Relaxed structures: Al8Si

Films of Al8Si with (101) faces were cut to different thicknesses. Each has the bulk's composition, and bare surfaces. The in-plane lattice was held at the bulk's, and all atoms relaxed.

Al8Si (I4/mmm), relaxed in r2SCAN:
{"group": "I4/mmm", "cell": {"a": 8.39, "c": 3.994}, "sites": [["Al", "8h", 0.1659, 0.1659, 0.5], ["Al", "8i", 0, 0.3323, 0], ["Si", "2a", 0, 0, 0]]}

Al8Si (I4/mmm), relaxed in PBEsol:
{"group": "I4/mmm", "cell": {"a": 8.376, "c": 4.081}, "sites": [["Al", "8h", 0.1654, 0.1654, 0.5], ["Al", "8i", 0, 0.3313, 0], ["Si", "2a", 0, 0, 0]]}

Al8Si (I4/mmm), relaxed in r2SCAN+rVV10:
{"group": "I4/mmm", "cell": {"a": 8.381, "c": 3.989}, "sites": [["Al", "8h", 0.1659, 0.1659, 0.5], ["Al", "8i", 0, 0.3323, 0], ["Si", "2a", 0, 0, 0]]}

The (101) surface of Al8Si (I4/mmm), 3.6 Å film, relaxed in r2SCAN:
9
Lattice="6.2604 -0.0104 0 -0.6274 6.2288 0 0 0 15.4057" pbc="T T F"
Al 0.671 1.231 6.43
Al 2.507 3.39 6.438
Al 4.474 5.43 6.43
Al 3.118 0.959 7.703
Al 4.986 3.021 7.703
Si 0.609 5.109 7.703
Al 5.598 0.589 8.967
Al 1.174 2.758 8.976
Al 3.004 4.779 8.976

The (101) surface of Al8Si (I4/mmm), 3.6 Å film, relaxed in PBEsol:
9
Lattice="6.2648 -0.0231 0 -0.6405 6.232 0 0 0 15.4057" pbc="T T F"
Al 0.66 1.249 6.431
Al 2.477 3.408 6.434
Al 4.446 5.429 6.431
Al 3.113 0.946 7.703
Al 4.99 3.018 7.703
Si 0.599 5.11 7.703
Al 5.625 0.556 8.971
Al 1.178 2.738 8.975
Al 3.016 4.767 8.975

The (101) surface of Al8Si (I4/mmm), 3.6 Å film, relaxed in r2SCAN+rVV10:
9
Lattice="6.2534 -0.0103 0 -0.6267 6.2219 0 0 0 15.4057" pbc="T T F"
Al 0.669 1.231 6.424
Al 2.503 3.387 6.437
Al 4.467 5.425 6.424
Al 3.115 0.958 7.703
Al 4.981 3.017 7.703
Si 0.608 5.104 7.703
Al 5.593 0.588 8.969
Al 1.174 2.754 8.982
Al 3.002 4.772 8.982

The (101) surface of Al8Si (I4/mmm), 7.2 Å film, relaxed in r2SCAN:
18
Lattice="6.2604 -0.0104 0 -0.6274 6.2288 0 0 0 19.0018" pbc="T T F"
Al 0.507 1.402 6.538
Al 4.288 5.576 6.538
Al 2.295 3.582 6.582
Al 3.034 1.013 7.589
Al 4.924 3.099 7.589
Si 0.471 5.234 7.66
Al 5.579 0.607 8.946
Al 1.186 2.669 8.969
Al 3.094 4.775 8.969
Al 1.895 0.201 10.032
Al 5.62 4.313 10.032
Al 3.762 2.253 10.055
Si 1.982 3.865 11.341
Al 0.046 1.857 11.412
Al 3.789 5.99 11.412
Al 0.158 5.517 12.419
Al 2.573 1.468 12.464
Al 4.426 3.513 12.464

The (101) surface of Al8Si (I4/mmm), 7.2 Å film, relaxed in PBEsol:
18
Lattice="6.2648 -0.0231 0 -0.6405 6.232 0 0 0 19.0018" pbc="T T F"
Al 0.501 1.404 6.52
Al 4.277 5.572 6.52
Al 2.275 3.591 6.559
Al 3.032 1.005 7.559
Al 4.923 3.093 7.559
Si 0.462 5.233 7.653
Al 5.581 0.596 8.95
Al 1.182 2.672 8.965
Al 3.082 4.77 8.965
Al 1.895 0.193 10.036
Al 5.619 4.304 10.036
Al 3.76 2.245 10.052
Si 1.974 3.864 11.348
Al 0.045 1.859 11.443
Al 3.778 5.981 11.443
Al 0.161 5.506 12.443
Al 2.576 1.461 12.482
Al 4.424 3.501 12.482

The (101) surface of Al8Si (I4/mmm), 7.2 Å film, relaxed in r2SCAN+rVV10:
18
Lattice="6.2534 -0.0103 0 -0.6267 6.2219 0 0 0 19.0018" pbc="T T F"
Al 0.507 1.398 6.532
Al 4.285 5.569 6.532
Al 2.293 3.577 6.574
Al 3.031 1.011 7.592
Al 4.919 3.096 7.592
Si 0.475 5.224 7.668
Al 5.573 0.606 8.944
Al 1.184 2.667 8.965
Al 3.09 4.771 8.965
Al 1.893 0.2 10.037
Al 5.614 4.308 10.037
Al 3.757 2.251 10.058
Si 1.976 3.864 11.334
Al 0.046 1.856 11.41
Al 3.784 5.983 11.41
Al 0.158 5.512 12.428
Al 2.57 1.469 12.47
Al 4.418 3.51 12.47

The (101) surface of Al8Si (I4/mmm), 10.8 Å film, relaxed in r2SCAN:
27
Lattice="6.2604 -0.0104 0 -0.6274 6.2288 0 0 0 22.5979" pbc="T T F"
Al 0.606 1.314 6.47
Al 2.385 3.5 6.504
Al 4.385 5.486 6.47
Al 3.091 0.954 7.609
Al 4.988 3.048 7.609
Si 0.556 5.157 7.665
Al 5.603 0.585 8.88
Al 1.22 2.663 8.915
Al 3.103 4.742 8.915
Al 1.858 0.206 10.073
Al 3.742 2.271 10.077
Al 5.611 4.349 10.073
Al -0.031 1.92 11.299
Si 1.844 3.99 11.299
Al 3.72 6.06 11.299
Al 2.458 1.544 12.525
Al 4.338 3.62 12.525
Al -0.053 5.708 12.521
Al 4.974 1.155 13.718
Al 0.586 3.237 13.683
Al 2.469 5.316 13.683
Si 3.133 2.823 14.933
Al 1.225 0.797 14.989
Al 4.961 4.921 14.989
Al 3.711 0.436 16.128
Al 5.565 2.483 16.128
Al 1.304 4.479 16.094

The (101) surface of Al8Si (I4/mmm), 10.8 Å film, relaxed in PBEsol:
27
Lattice="6.2648 -0.0231 0 -0.6405 6.232 0 0 0 22.5979" pbc="T T F"
Al 0.598 1.323 6.43
Al 4.366 5.483 6.43
Al 2.36 3.514 6.467
Al 3.09 0.945 7.562
Al 4.989 3.041 7.562
Si 0.533 5.169 7.631
Al 5.607 0.573 8.858
Al 1.216 2.665 8.894
Al 3.092 4.736 8.894
Al 1.86 0.199 10.058
Al 3.739 2.265 10.064
Al 5.609 4.339 10.058
Al -0.032 1.923 11.299
Si 1.838 3.987 11.299
Al 3.707 6.051 11.299
Al 2.456 1.543 12.54
Al 4.331 3.612 12.54
Al -0.064 5.71 12.534
Al 4.974 1.146 13.74
Al 0.583 3.238 13.704
Al 2.459 5.309 13.704
Al 1.226 0.798 15.036
Si 3.142 2.806 14.967
Al 4.951 4.91 15.036
Al 1.315 4.461 16.131
Al 3.718 0.419 16.168
Al 5.574 2.468 16.168

The (101) surface of Al8Si (I4/mmm), 10.8 Å film, relaxed in r2SCAN+rVV10:
27
Lattice="6.2534 -0.0103 0 -0.6267 6.2219 0 0 0 22.5979" pbc="T T F"
Al 0.604 1.314 6.469
Al 2.381 3.497 6.504
Al 4.379 5.481 6.469
Al 3.087 0.953 7.612
Al 4.983 3.046 7.612
Si 0.556 5.151 7.671
Al 5.597 0.584 8.882
Al 1.218 2.66 8.917
Al 3.1 4.737 8.917
Al 1.856 0.205 10.075
Al 3.738 2.269 10.077
Al 5.605 4.344 10.075
Al -0.03 1.918 11.299
Si 1.842 3.985 11.299
Al 3.715 6.053 11.299
Al 2.455 1.543 12.523
Al 4.333 3.616 12.523
Al -0.053 5.702 12.521
Al 4.968 1.154 13.716
Al 0.585 3.233 13.681
Al 2.467 5.311 13.681
Si 3.129 2.82 14.927
Al 1.224 0.796 14.986
Al 4.955 4.915 14.986
Al 3.707 0.435 16.129
Al 5.559 2.479 16.129
Al 1.303 4.474 16.094

The (101) surface of Al8Si (I4/mmm), 14.4 Å film, relaxed in r2SCAN:
36
Lattice="6.2604 -0.0104 0 -0.6274 6.2288 0 0 0 26.194" pbc="T T F"
Al 0.578 1.333 6.536
Al 4.364 5.512 6.536
Al 2.366 3.517 6.582
Al 3.085 0.963 7.601
Al 4.979 3.054 7.601
Si 0.544 5.168 7.691
Al 5.587 0.6 8.917
Al 1.198 2.672 8.953
Al 3.092 4.763 8.953
Al 1.859 0.209 10.07
Al 3.731 2.28 10.07
Al 5.608 4.348 10.07
Al -0.035 1.923 11.326
Si 1.875 3.962 11.321
Al 3.715 6.063 11.326
Al 2.469 1.537 12.483
Al 4.347 3.61 12.483
Al -0.03 5.688 12.473
Al 4.955 1.172 13.721
Al 0.578 3.25 13.711
Al 2.456 5.323 13.711
Al 1.21 0.796 14.868
Si 3.05 2.898 14.873
Al 4.96 4.936 14.868
Al 3.693 0.422 16.124
Al 5.577 2.502 16.124
Al 1.194 4.579 16.124
Al 1.833 2.097 17.241
Al 3.727 4.187 17.241
Al 6.226 0.021 17.277
Si 4.381 1.692 18.503
Al -0.054 3.806 18.593
Al 1.84 5.897 18.593
Al 2.559 3.343 19.612
Al 0.561 1.348 19.658
Al 4.347 5.527 19.658

The (101) surface of Al8Si (I4/mmm), 14.4 Å film, relaxed in PBEsol:
36
Lattice="6.2648 -0.0231 0 -0.6405 6.232 0 0 0 26.194" pbc="T T F"
Al 0.544 1.37 6.443
Al 4.315 5.532 6.443
Al 2.308 3.561 6.489
Al 3.059 0.975 7.498
Al 4.956 3.069 7.498
Si 0.492 5.206 7.586
Al 5.57 0.606 8.848
Al 1.176 2.698 8.884
Al 3.055 4.773 8.884
Al 1.842 0.217 10.007
Al 3.713 2.288 10.016
Al 5.59 4.355 10.007
Al -0.041 1.941 11.298
Si 1.845 3.981 11.274
Al 3.688 6.058 11.298
Al 2.465 1.542 12.473
Al 4.333 3.604 12.473
Al -0.041 5.689 12.454
Al 4.956 1.163 13.74
Al 0.582 3.248 13.721
Al 2.449 5.31 13.721
Al 1.226 0.794 14.896
Si 3.07 2.871 14.92
Al 4.955 4.91 14.896
Al 3.713 0.403 16.187
Al 5.589 2.474 16.187
Al 1.201 4.564 16.178
Al 6.25 -0.01 17.346
Al 1.859 2.079 17.31
Al 3.739 4.154 17.31
Si 4.422 1.646 18.608
Al -0.041 3.783 18.696
Al 1.855 5.877 18.696
Al 2.606 3.291 19.705
Al 0.6 1.32 19.751
Al 4.37 5.482 19.751

The (101) surface of Al8Si (I4/mmm), 14.4 Å film, relaxed in r2SCAN+rVV10:
36
Lattice="6.2534 -0.0103 0 -0.6267 6.2219 0 0 0 26.194" pbc="T T F"
Al 0.634 1.277 6.533
Al 4.419 5.454 6.533
Al 2.417 3.465 6.562
Al 3.131 0.92 7.603
Al 5.02 3.006 7.603
Si 0.608 5.104 7.71
Al 5.62 0.563 8.919
Al 1.236 2.637 8.948
Al 3.124 4.722 8.948
Al 1.886 0.182 10.074
Al 3.755 2.253 10.067
Al 5.631 4.316 10.074
Al -0.017 1.907 11.327
Si 1.881 3.95 11.331
Al 3.728 6.041 11.327
Al 2.473 1.532 12.481
Al 4.346 3.599 12.481
Al -0.028 5.679 12.478
Al 4.947 1.173 13.716
Al 0.573 3.253 13.713
Al 2.446 5.32 13.713
Al 1.192 0.811 14.867
Si 3.038 2.902 14.862
Al 4.937 4.946 14.867
Al 3.66 0.448 16.12
Al 5.542 2.525 16.12
Al 1.165 4.599 16.127
Al 1.795 2.13 17.246
Al 3.684 4.215 17.246
Al 6.18 0.057 17.275
Si 4.312 1.748 18.484
Al -0.1 3.847 18.591
Al 1.789 5.932 18.591
Al 2.503 3.387 19.632
Al 0.501 1.398 19.661
Al 4.285 5.575 19.661
